Computed properties of PdTe6Br2 (P-1)

This crystal was derived from PdSe6Br2 (P-1) by replacing Se by Te.

VASP relaxed the cell in rev-vdW-DF2, with PBE PAW potentials (Br, Pd, Te), a 450 eV cutoff, Gaussian smearing of 0.1 eV.

Computing times, on virtual CPUs of a shared Intel Xeon server
Method | k-points | One run
rev-vdW-DF2 (VASP) | 8×5×4 | 2.8 min on 4 CPUs
r2SCAN+rVV10 (VASP) | 8×5×4 | 2.8 min on 12 CPUs
HSE06 (VASP) | 4×3×3 | 7.2 min on 16 CPUs
One run is the wall time to compute the 9-atom cell from scratch, at fixed geometry with those k-points, plus any analysis of its bands, orbitals and charges, which differs between methods.

The cell's proportions changed by 42% as it relaxed. The relaxed crystal lies within 0.1 Å of the higher symmetry C2/m. In a test of crystals so near a higher symmetry, about one in twenty had stopped over 1 meV per atom short of its minimum. The formation energy's elemental references include the Br2 molecule. The density of states is a broadened average over interpolated bands, and can be 20% or more from the value at the Fermi level itself.

The crystal is triclinic (P-1). Its primitive cell in POSCAR format:
PdTe6Br2
1.0
4.1009 0.3717 -0.7802
1.6891 8.6811 -0.4169
-0.5806 3.5777 7.8212
Te Br Pd
6 2 1
Direct
0.1366 0.4925 0.817
0.8634 0.5075 0.183
0.3029 0.6986 0.3017
0.6971 0.3014 0.6983
0.1885 0.1858 0.5044
0.8115 0.8142 0.4956
0.377 0.8609 0.8589
0.623 0.1391 0.1411
0 0 0

At 0 K, r2SCAN+rVV10 in the program VASP finds a vibration that is very soft or unstable.

Formation energy (eV/atom): rev-vdW-DF2 gives −0.188
Volume per atom (Å³): rev-vdW-DF2 gives 30.12
Bulk modulus (GPa): rev-vdW-DF2 gives 30
Density of states at E_F (states/eV per atom): rev-vdW-DF2 gives 0.27
Shear modulus (GPa): rev-vdW-DF2 gives 11

It has no band gap in rev-vdW-DF2. VdW-DF2 in the program VASP has no result, as its relaxation didn't settle in 14 steps.